Relaxed structures: HfTiO4

In HfTiO4, every Ti atom was replaced by Ge, Zr, Nb or Sn. Each began in the structure of HfTiO4, and the atoms and the lattice relaxed within its symmetry.

HfNbO4 (Pc), relaxed in PBE (GPAW):
{"group": "Pc", "cell": {"a": 5.021, "b": 5.215, "c": 5.059, "beta": 90.48}, "sites": [["Hf", "2a", 0.2717, 0.2119, 0.7631], ["Nb", "2a", 0.737, 0.2949, 0.2584], ["O", "2a", 0.0625, 0.1157, 0.119], ["O", "2a", 0.4551, 0.4902, 0.0271], ["O", "2a", 0.5446, 0.014, 0.5089], ["O", "2a", 0.9292, 0.3866, 0.5975]]}

HfSnO4 (P2/c), relaxed in PBE (GPAW):
{"group": "P2/c", "cell": {"a": 4.865, "b": 5.806, "c": 5.29, "beta": 91.02}, "sites": [["Hf", "2e", 0, 0.1706, 0.25], ["O", "4g", 0.2266, 0.1094, 0.5829], ["O", "4g", 0.2731, 0.3908, 0.0758], ["Sn", "2f", 0.5, 0.335, 0.75]]}

HfZrO4 (Pc), held on the lattice of HfTiO4, relaxed in PBE (GPAW):
{"group": "Pc", "cell": {"a": 4.887, "b": 5.378, "c": 5.044, "beta": 94.87}, "sites": [["Hf", "2a", 0.2783, 0.2113, 0.7542], ["O", "2a", 0.0968, 0.1259, 0.3449], ["O", "2a", 0.4395, 0.4879, 0.0262], ["O", "2a", 0.5587, 0.0144, 0.0468], ["O", "2a", 0.9018, 0.3724, 0.7364], ["Zr", "2a", 0.7248, 0.2893, 0.3174]]}
